Relaxed structures: W4Ge3Si5

The amount of Mo in W4Ge3Si5 was varied, by putting it in place of one W atom (next to 2 Ge and 8 Si) in cells of 36 and 12 atoms. In each cell the atoms and the lattice relaxed.

W4Ge3Si5 (Amm2), relaxed in rSCAN (GPAW):
{"group": "Amm2", "cell": {"a": 9.209, "b": 4.606, "c": 7.947}, "sites": [["Ge", "2b", 0.5, 0, 0.166], ["Ge", "4c", 0.2504, 0, 0.6656], ["Si", "2a", 0, 0, 0.1629], ["Si", "2a", 0, 0, 0.837], ["Si", "2b", 0.5, 0, 0.839], ["Si", "4c", 0.2462, 0, 0.3365], ["W", "2a", 0, 0, 0.496], ["W", "2b", 0.5, 0, 0.4972], ["W", "4c", 0.2477, 0, 0.9989]]}

Mo substituting for W (next to 2 Ge and 8 Si) in W4Ge3Si5 (Amm2), 8.33% Mo, relaxed in PBEsol (GPAW):
{"group": "Amm2", "cell": {"a": 9.179, "b": 13.772, "c": 7.96}, "sites": [["Ge", "2b", 0.5, 0, 0.1663], ["Ge", "4c", 0.2496, 0, 0.6656], ["Ge", "4e", 0.5, 0.1666, 0.6662], ["Ge", "8f", 0.2503, 0.1667, 0.1659], ["Mo", "2a", 0, 0, 0.4961], ["Si", "2a", 0, 0, 0.1634], ["Si", "2a", 0, 0, 0.8368], ["Si", "2b", 0.5, 0, 0.8385], ["Si", "4c", 0.246, 0, 0.3364], ["Si", "4d", 0, 0.1665, 0.3368], ["Si", "4d", 0, 0.1667, 0.6632], ["Si", "4e", 0.5, 0.1666, 0.3387], ["Si", "8f", 0.2464, 0.1666, 0.8362], ["W", "2b", 0.5, 0, 0.4972], ["W", "4c", 0.2478, 0, 0.999], ["W", "4d", 0, 0.1664, 0.996], ["W", "4e", 0.5, 0.1668, 0.9971], ["W", "8f", 0.2475, 0.1666, 0.4989]]}

Mo substituting for W (next to 2 Ge and 8 Si) in W4Ge3Si5 (Amm2), 25% Mo, relaxed in PBEsol (GPAW):
12
Lattice="0 4.5876 0 0 -2.2938 -3.9834 -9.1681 0 0" pbc="T T T"
Ge -6.88 0 -2.664
Ge -2.288 0 -2.664
Ge -4.584 2.294 -2.658
Si 0 2.294 -2.681
Si -4.584 0 -1.289
Si 0 0 -1.297
Si -6.913 2.294 -1.305
Si -2.255 2.294 -1.305
W -6.9 0 -0.009
W -2.268 0 -0.009
W -4.584 2.294 -0.023
Mo 0 2.294 -0.03

Mo substituting for W (next to 2 Ge and 8 Si) in W4Ge3Si5 (Amm2), 25% Mo, relaxed in rSCAN (GPAW):
12
Lattice="0 4.604 0 0 -2.302 -3.9759 -9.2015 0 0" pbc="T T T"
Ge -6.903 0 -2.662
Ge -2.298 0 -2.662
Ge -4.601 2.302 -2.656
Si 0 2.302 -2.68
Si -4.601 0 -1.282
Si 0 0 -1.29
Si -6.939 2.302 -1.299
Si -2.263 2.302 -1.299
W -6.926 0 -0.01
W -2.276 0 -0.01
W -4.601 2.302 -0.023
Mo 0 2.302 -0.03
